Relaxed structures: YNbO4

The crystal structure of YNbO4 was changed from I41/a to C2/m or I41/amd. The composition was held, and the atoms and the lattice relaxed within each structure's symmetry.

YNbO4 (I41/a), relaxed in optPBE-vdW (VASP):
{"group": "I4_1/a", "origin": 2, "cell": {"a": 5.239, "c": 11.106}, "sites": [["Nb", "4a", 0, 0.25, 0.125], ["O", "16f", 0.1752, 0.0018, 0.7861], ["Y", "4b", 0, 0.25, 0.625]]}

YNbO4 (C2/m), relaxed in HSE06 (VASP) (doubtful: two programs disagree under PBEsol):
{"group": "C2/m", "cell": {"a": 13.439, "b": 3.959, "c": 7.112, "beta": 106.38}, "sites": [["Nb", "4i", 0.0974, 0, 0.7048], ["O", "4i", 0.0484, 0, 0.3684], ["O", "4i", 0.1225, 0.5, 0.6898], ["O", "4i", 0.1323, 0, 0.9683], ["O", "4i", 0.2396, 0, 0.6399], ["Y", "4i", 0.1954, 0, 0.2864]]}

YNbO4 (C2/m), relaxed in optPBE-vdW (VASP):
{"group": "C2/m", "cell": {"a": 13.562, "b": 3.999, "c": 7.195, "beta": 106.27}, "sites": [["Nb", "4i", 0.0973, 0, 0.706], ["O", "4i", 0.0487, 0, 0.3674], ["O", "4i", 0.1216, 0.5, 0.6894], ["O", "4i", 0.1327, 0, 0.9705], ["O", "4i", 0.2403, 0, 0.6402], ["Y", "4i", 0.1954, 0, 0.2868]]}

YNbO4 (I41/amd), relaxed in optPBE-vdW (VASP):
{"group": "I4_1/amd", "origin": 2, "cell": {"a": 7.294, "c": 6.717}, "sites": [["Nb", "4a", 0, 0.25, 0.875], ["O", "16h", 0, 0.0575, 0.6941], ["Y", "4b", 0, 0.25, 0.375]]}
